Relaxed structures: Si3C2Ge

In Si3C2Ge, every Si atom was replaced by Sn or Pb. Each began in the structure of Si3C2Ge, and the atoms and the lattice relaxed within its symmetry.

Si3C2Ge (P3m1), unstable to distortion according to a learned potential, relaxed in PBE (VASP):
{"group": "P3m1", "cell": {"a": 3.225, "c": 8.772}, "sites": [["C", "1a", 0, 0, 0.975], ["C", "1c", "2/3", "1/3", 0.6902], ["Ge", "1b", "1/3", "2/3", 0.3158], ["Si", "1a", 0, 0, 0.7562], ["Si", "1b", "1/3", "2/3", 0.0388], ["Si", "1c", "2/3", "1/3", 0.4741]]}

Sn3C2Ge (P3m1), relaxed in PBE (VASP):
{"group": "P3m1", "cell": {"a": 3.802, "c": 9.784}, "sites": [["C", "1a", 0, 0, 0.9807], ["C", "1c", "2/3", "1/3", 0.685], ["Ge", "1b", "1/3", "2/3", 0.3237], ["Sn", "1a", 0, 0, 0.7532], ["Sn", "1b", "1/3", "2/3", 0.0484], ["Sn", "1c", "2/3", "1/3", 0.4589]]}
